Relaxed structures: HfNb17C15

A second Hf atom was put on Nb sites at different distances from the first, in Hf-doped Nb6C5. All runs used one cell of 33 atoms, in which the atoms and the lattice relaxed.

HfNb17C15 (Cm), relaxed in r2SCAN:
{"group": "Cm", "cell": {"a": 10.502, "b": 9.513, "c": 8.972, "beta": 115.2}, "sites": [["C", "2a", 0.1675, 0.5, 0.334], ["C", "2a", 0.3325, 0, 0.6649], ["C", "2a", 0.4999, 0.5, 0], ["C", "4b", 0.0015, 0.3314, 0.0003], ["C", "4b", 0.1649, 0.1668, 0.8322], ["C", "4b", 0.1669, 0.1665, 0.3337], ["C", "4b", 0.3332, 0.3329, 0.6664], ["C", "4b", 0.3337, 0.3351, 0.167], ["C", "4b", 0.4996, 0.1645, 0.4998], ["Hf", "2a", 0.3336, 0, 0.9081], ["Nb", "2a", 0.0002, 0, 0.2355], ["Nb", "2a", 0.1669, 0.5, 0.5685], ["Nb", "2a", 0.1681, 0.5, 0.0988], ["Nb", "2a", 0.3332, 0, 0.4298], ["Nb", "2a", 0.4988, 0.5, 0.7639], ["Nb", "4b", 0.0052, 0.3223, 0.256], ["Nb", "4b", 0.1627, 0.1765, 0.0782], ["Nb", "4b", 0.1703, 0.1775, 0.5881], ["Nb", "4b", 0.3289, 0.3227, 0.4113], ["Nb", "4b", 0.3377, 0.3243, 0.9219], ["Nb", "4b", 0.4951, 0.1769, 0.7434]]}

HfNb17C15 (Cm), relaxed in PBEsol:
{"group": "Cm", "cell": {"a": 10.427, "b": 9.441, "c": 8.905, "beta": 115.19}, "sites": [["C", "2a", 0.1674, 0.5, 0.3339], ["C", "2a", 0.3324, 0, 0.6649], ["C", "2a", 0.5, 0.5, 0], ["C", "4b", 0.0016, 0.3315, 0.0004], ["C", "4b", 0.1648, 0.1669, 0.8322], ["C", "4b", 0.1669, 0.1663, 0.3336], ["C", "4b", 0.3332, 0.3331, 0.6664], ["C", "4b", 0.3337, 0.335, 0.167], ["C", "4b", 0.4996, 0.1646, 0.4998], ["Hf", "2a", 0.3335, 0, 0.9088], ["Nb", "2a", 0.0002, 0, 0.2363], ["Nb", "2a", 0.1668, 0.5, 0.5694], ["Nb", "2a", 0.168, 0.5, 0.0979], ["Nb", "2a", 0.3333, 0, 0.429], ["Nb", "2a", 0.4989, 0.5, 0.7631], ["Nb", "4b", 0.0051, 0.3229, 0.2555], ["Nb", "4b", 0.1629, 0.1759, 0.0787], ["Nb", "4b", 0.1702, 0.1769, 0.5876], ["Nb", "4b", 0.3291, 0.3233, 0.4118], ["Nb", "4b", 0.3375, 0.3247, 0.9214], ["Nb", "4b", 0.4951, 0.1761, 0.7439]]}

Hf2Nb16C15 (P1), close pair, relaxed in r2SCAN:
33
Lattice="0.9116 -4.7564 5.1804 0.9182 4.7672 5.1892 -7.3491 -0.0004 5.1902" pbc="T T T"
Nb 0.047 -3.07 3.91
Hf -0.067 0.003 3.944
Hf 0.022 3.134 3.88
Nb -5.61 0.007 3.98
C -4.591 -1.583 5.192
C -7.343 0.009 5.2
C -1.853 0.001 5.191
C -4.589 1.59 5.194
C -1.855 3.164 5.197
Nb -3.575 0.004 6.412
Nb -3.731 -3.068 6.464
Nb -0.994 -1.691 6.457
Nb -0.986 1.689 6.472
Nb -3.724 3.068 6.466
C -0.026 -3.176 7.75
C -2.768 -1.568 7.774
C -2.76 1.575 7.778
C -5.488 3.187 7.786
C -0.014 3.177 7.769
Nb -1.814 -3.078 9.082
Nb -4.54 -1.688 9.096
Nb -4.531 1.705 9.099
Nb -1.797 3.08 9.089
Nb -1.963 0.006 9.166
C -6.426 -1.594 10.388
C -3.674 0.004 10.379
C -6.421 1.607 10.394
C -0.93 1.599 10.371
Nb -5.561 -3.075 11.644
Nb -5.38 -0.002 11.604
Nb 0.096 0.008 11.584
Nb -5.563 3.079 11.664
C -4.591 1.586 12.971

Hf2Nb16C15 (P1), close pair, relaxed in PBEsol:
33
Lattice="0.9059 -4.7198 5.1441 0.9126 4.7308 5.153 -7.2932 -0.0004 5.1521" pbc="T T T"
Nb 0.045 -3.051 3.883
Nb -5.562 0.007 3.946
Hf -0.06 0.002 3.91
Hf 0.021 3.113 3.854
C -4.556 -1.57 5.154
C -7.286 0.01 5.165
C -1.839 0.001 5.152
C -4.554 1.576 5.156
C -1.841 3.142 5.161
Nb -3.698 -3.05 6.418
Nb -0.981 -1.671 6.409
Nb -3.554 0.004 6.371
Nb -0.972 1.668 6.425
Nb -3.691 3.051 6.42
C -0.026 -3.153 7.693
C -2.745 -1.556 7.719
C -2.738 1.563 7.723
C -5.445 3.163 7.729
C -0.013 3.152 7.713
Nb -1.8 -3.058 9.02
Nb -4.508 -1.669 9.033
Nb -4.498 1.685 9.037
Nb -1.785 3.062 9.027
Nb -1.94 0.006 9.094
C -6.375 -1.581 10.315
C -3.645 0.004 10.305
C -6.37 1.594 10.32
C -0.92 1.584 10.297
Nb -5.346 0 11.525
Nb 0.09 0.007 11.506
Nb -5.514 -3.055 11.563
Nb -5.515 3.062 11.58
C -4.554 1.574 12.88

Hf2Nb16C15 (C2/m), middle pair, relaxed in r2SCAN:
{"group": "C2/m", "cell": {"a": 10.527, "b": 9.542, "c": 8.975, "beta": 115.15}, "sites": [["C", "2c", 0, 0, 0.5], ["C", "4g", 0, 0.3349, 0], ["C", "4h", 0, 0.333, 0.5], ["C", "4i", 0.1657, 0.5, 0.8327], ["C", "8j", 0.1678, 0.1681, 0.8335], ["C", "8j", 0.1681, 0.1667, 0.3342], ["Hf", "4i", 0.0004, 0, 0.7423], ["Nb", "4i", 0.1652, 0.5, 0.5979], ["Nb", "4i", 0.1657, 0.5, 0.0677], ["Nb", "8j", 0.0045, 0.3236, 0.7555], ["Nb", "8j", 0.162, 0.1775, 0.5768], ["Nb", "8j", 0.1717, 0.1778, 0.0896]]}

Hf2Nb16C15 (C2/m), middle pair, relaxed in PBEsol:
{"group": "C2/m", "cell": {"a": 10.452, "b": 9.468, "c": 8.909, "beta": 115.16}, "sites": [["C", "2c", 0, 0, 0.5], ["C", "4g", 0, 0.3348, 0], ["C", "4h", 0, 0.3331, 0.5], ["C", "4i", 0.1659, 0.5, 0.8328], ["C", "8j", 0.1679, 0.1679, 0.8336], ["C", "8j", 0.1682, 0.1668, 0.3343], ["Hf", "4i", 0.0002, 0, 0.7432], ["Nb", "4i", 0.1654, 0.5, 0.597], ["Nb", "4i", 0.1657, 0.5, 0.0686], ["Nb", "8j", 0.0043, 0.324, 0.755], ["Nb", "8j", 0.1621, 0.1767, 0.5774], ["Nb", "8j", 0.1716, 0.1772, 0.0891]]}

Hf2Nb16C15 (P1), far pair, relaxed in r2SCAN:
33
Lattice="0.9179 -4.7672 5.188 0.9102 4.7563 5.1792 -7.3499 0.0011 5.1904" pbc="T T T"
Nb 0.05 -3.09 3.908
Hf -0.071 -0.005 3.936
Nb 0.043 3.079 3.909
C -1.838 -3.175 5.19
C -4.597 -1.582 5.188
C -1.855 -0.007 5.182
C -4.598 1.581 5.189
C -1.831 3.157 5.178
C 0.91 4.754 5.177
Nb -3.58 -0.009 6.403
Nb -3.728 -3.061 6.465
Nb -0.981 -1.688 6.469
Nb -0.972 1.666 6.467
Hf -3.704 3.116 6.493
C -0.016 -3.178 7.768
C -2.76 -1.577 7.778
C -2.76 1.55 7.784
C -0.015 3.16 7.763
Nb -1.792 -3.079 9.086
Nb -4.539 -1.707 9.096
Nb -4.548 1.689 9.107
Nb -1.794 3.054 9.09
Nb -4.727 4.749 9.15
Nb -1.955 -0.008 9.151
C -6.43 -1.61 10.385
C -3.683 0.003 10.363
C -6.434 1.603 10.384
Nb -5.409 0.002 11.593
Nb 0.102 -0.011 11.57
Nb -5.574 -3.081 11.66
Nb -5.569 3.076 11.654
C -4.617 -1.586 12.969
C -4.604 1.57 12.964

Hf2Nb16C15 (P1), far pair, relaxed in PBEsol:
33
Lattice="0.9123 -4.7309 5.1521 0.9045 4.7198 5.1432 -7.2936 0.0012 5.1525" pbc="T T T"
Nb 0.046 -3.071 3.881
Hf -0.063 -0.004 3.904
Nb 0.039 3.06 3.88
C -1.84 -0.007 5.146
C -1.815 3.135 5.139
C 0.905 4.718 5.142
C -1.823 -3.153 5.154
C -4.561 -1.568 5.151
C -4.563 1.567 5.152
Nb -3.696 -3.043 6.418
Nb -0.969 -1.669 6.421
Nb -3.558 -0.009 6.364
Nb -0.961 1.648 6.419
Hf -3.672 3.096 6.446
C -0.015 -3.153 7.713
C -2.738 -1.565 7.724
C -2.736 1.537 7.73
C -0.015 3.135 7.707
Nb -1.781 -3.063 9.023
Nb -4.507 -1.687 9.033
Nb -4.516 1.671 9.041
Nb -1.782 3.036 9.028
Nb -1.93 -0.009 9.084
C -6.379 -1.596 10.313
C -3.655 0.004 10.289
C -6.382 1.59 10.311
Nb -5.373 0.001 11.516
Nb 0.099 -0.012 11.496
Nb -5.526 -3.063 11.576
Nb -5.521 3.057 11.57
C -4.581 -1.574 12.879
C -4.566 1.558 12.873
Nb -3.77 -0.016 14.233
